Relaxed structures: HfTiMoPd

Films of HfTiMoPd with (110) faces were cut to different thicknesses. Each has the bulk's composition, and bare surfaces. The in-plane lattice was held at the bulk's, and all atoms relaxed.

The (110) surface of HfTiMoPd (P4mm), 4.6 Å film, relaxed in r2SCAN (VASP):
8
Lattice="6.3893 0 0 0 4.5942 0 0 0 15.2784" pbc="T T F"
Hf 6.38 2.297 6.478
Mo 4.788 0 6.593
Ti 3.373 2.297 6.646
Pd 1.634 0 6.662
Ti 3.373 0 8.633
Pd 1.634 2.297 8.616
Mo 4.788 2.297 8.685
Hf 6.38 0 8.8

The (110) surface of HfTiMoPd (P4mm), 4.6 Å film, relaxed in PBEsol (VASP):
8
Lattice="6.3283 0 0 0 4.5566 0 0 0 15.2784" pbc="T T F"
Hf 6.324 2.278 6.468
Mo 4.742 0 6.621
Ti 3.333 2.278 6.641
Pd 1.621 0 6.673
Ti 3.333 0 8.638
Pd 1.621 2.278 8.605
Mo 4.742 2.278 8.657
Hf 6.324 0 8.81

The (110) surface of HfTiMoPd (P4mm), 4.6 Å film, relaxed in mBEEF (VASP):
8
Lattice="6.3382 0 0 0 4.5642 0 0 0 15.2784" pbc="T T F"
Hf 6.325 2.282 6.487
Mo 4.761 0 6.603
Pd 1.612 0 6.664
Ti 3.348 2.282 6.653
Ti 3.348 0 8.625
Pd 1.612 2.282 8.614
Mo 4.761 2.282 8.675
Hf 6.325 0 8.791

The (110) surface of HfTiMoPd (P4mm), 6.8 Å film, relaxed in r2SCAN (VASP):
12
Lattice="6.3893 0 0 0 4.5942 0 0 0 17.5567" pbc="T T F"
Hf 6.381 2.297 6.445
Mo 4.723 0 6.548
Pd 1.666 0 6.591
Ti 3.327 2.297 6.673
Hf 0.057 0 8.778
Ti 3.384 0 8.778
Pd 1.656 2.297 8.778
Mo 4.846 2.297 8.778
Ti 3.327 2.297 10.883
Pd 1.666 0 10.965
Mo 4.723 0 11.009
Hf 6.381 2.297 11.112

The (110) surface of HfTiMoPd (P4mm), 6.8 Å film, relaxed in PBEsol (VASP):
12
Lattice="6.3283 0 0 0 4.5566 0 0 0 17.5567" pbc="T T F"
Hf 6.323 2.278 6.446
Pd 1.655 0 6.601
Mo 4.673 0 6.583
Ti 3.295 2.278 6.682
Hf 0.059 0 8.778
Ti 3.346 0 8.778
Pd 1.637 2.278 8.778
Mo 4.797 2.278 8.778
Ti 3.295 2.278 10.875
Pd 1.655 0 10.956
Mo 4.673 0 10.974
Hf 6.323 2.278 11.111

The (110) surface of HfTiMoPd (P4mm), 6.8 Å film, relaxed in mBEEF (VASP):
12
Lattice="6.3382 0 0 0 4.5642 0 0 0 17.5567" pbc="T T F"
Hf 6.322 2.282 6.464
Pd 1.654 0 6.592
Mo 4.7 0 6.562
Ti 3.287 2.282 6.682
Hf 0.059 0 8.778
Ti 3.36 0 8.778
Pd 1.642 2.282 8.778
Mo 4.812 2.282 8.778
Ti 3.287 2.282 10.875
Pd 1.654 0 10.965
Mo 4.7 0 10.995
Hf 6.322 2.282 11.093

The (110) surface of HfTiMoPd (P4mm), 9.1 Å film, relaxed in r2SCAN (VASP):
16
Lattice="6.3893 0 0 0 4.5942 0 0 0 19.8351" pbc="T T F"
Hf 6.363 2.297 6.459
Pd 1.658 0 6.586
Mo 4.711 0 6.561
Ti 3.324 2.297 6.659
Hf 0.055 0 8.745
Ti 3.361 0 8.748
Pd 1.677 2.297 8.779
Mo 4.812 2.297 8.769
Pd 1.677 0 11.056
Mo 4.812 0 11.066
Hf 0.055 2.297 11.09
Ti 3.361 2.297 11.087
Ti 3.324 0 13.176
Pd 1.658 2.297 13.249
Mo 4.711 2.297 13.274
Hf 6.363 0 13.377

The (110) surface of HfTiMoPd (P4mm), 9.1 Å film, relaxed in PBEsol (VASP):
16
Lattice="6.3283 0 0 0 4.5566 0 0 0 19.8351" pbc="T T F"
Hf 6.304 2.278 6.467
Pd 1.648 0 6.608
Mo 4.669 0 6.609
Ti 3.289 2.278 6.668
Hf 0.056 0 8.757
Ti 3.324 0 8.762
Pd 1.664 2.278 8.779
Mo 4.76 2.278 8.772
Pd 1.664 0 11.056
Mo 4.76 0 11.063
Hf 0.056 2.278 11.078
Ti 3.324 2.278 11.073
Ti 3.289 0 13.167
Pd 1.648 2.278 13.227
Mo 4.669 2.278 13.226
Hf 6.304 0 13.368

The (110) surface of HfTiMoPd (P4mm), 9.1 Å film, relaxed in mBEEF (VASP):
16
Lattice="6.3382 0 0 0 4.5642 0 0 0 19.8351" pbc="T T F"
Hf 6.301 2.282 6.482
Pd 1.644 0 6.593
Mo 4.692 0 6.574
Ti 3.28 2.282 6.667
Hf 0.054 0 8.747
Ti 3.339 0 8.75
Pd 1.662 2.282 8.784
Mo 4.781 2.282 8.768
Pd 1.662 0 11.051
Mo 4.781 0 11.067
Hf 0.054 2.282 11.088
Ti 3.339 2.282 11.085
Ti 3.28 0 13.168
Pd 1.644 2.282 13.242
Mo 4.692 2.282 13.261
Hf 6.301 0 13.354
